Sc4TiO4Se4 (C2/m)

The starting structure is a calculated one from the Open Quantum Materials Database.

How was it computed?
Structure relaxed by r2SCAN in our DFT code. Also run on that structure: the hybrid HSE06 (our DFT code). Relaxed separately: PBEsol (our DFT code) and the machine-learned potential MACE-MPA-0.

Computing times, on virtual CPUs of a shared AMD EPYC server
Method | k-points | One run
r2SCAN (our DFT code) | 10×10×10 | 1.9 min on 4 CPUs
r2SCAN (VASP) | 10×10×10 | not given
PBEsol (our DFT code) | 10×10×10 | 3 min on 2 CPUs
r2SCAN (our DFT code, second run) | 10×10×10 | 84 s on 4 CPUs
HSE06 (our DFT code) | 10×10×10 | 2.4 min on 16 CPUs
HSEsol (our DFT code) | 10×10×10 | 2.1 min on 16 CPUs
MACE-MPA-0 | n/a | under 1 s on 1 CPU
One run is the wall time to compute the 13-atom cell from scratch, at fixed geometry with those k-points, plus any analysis of its bands, orbitals and charges, which differs between methods.

The density of states is a broadened average over interpolated bands, and can be 20% or more from the value at the Fermi level itself.

What does the calculation predict?
Property | Method and value
Band gap (eV) | r2SCAN gives 0.21, HSE06 gives 0.63, PBEsol gives 0.00
Formation energy (eV/atom) | r2SCAN gives −2.749, PBEsol gives −2.547, MACE-MPA-0 gives −2.559
Volume per atom (Å³) | r2SCAN gives 16.53, PBEsol gives 16.06, MACE-MPA-0 gives 16.84
Bulk modulus (GPa) | PBEsol gives 88, MACE-MPA-0 gives 80
Density of states within 0.4 eV of E_F (states/eV per atom) | PBEsol gives 0.11
Shear modulus (GPa) | PBEsol gives 42, MACE-MPA-0 gives 36

What is known of its stability?
At 0 K, PBEsol finds it unstable, with imaginary vibration at the zone centre (down to 240i cm⁻¹).

Where are the atoms?
The crystal is monoclinic (C2/m). Its primitive cell in extended XYZ format, in Å:
13
Lattice="0 -3.5187 0 -7.4355 1.7594 0.0028 -3.1916 1.7594 -8.2106" pbc="T T T"
O -3.378 -1.759 -6.292
O -7.249 1.759 -1.916
O -8.425 0 -3.384
O -2.202 0 -4.824
Sc -8.778 0 -5.454
Sc -1.849 0 -2.754
Sc -6.438 0 -2.774
Sc -4.189 0 -5.434
Ti 0 0 0
Se -4.149 -1.759 -2.998
Se -6.478 1.759 -5.21
Se -1.872 -1.759 -0.135
Se -8.755 1.759 -8.073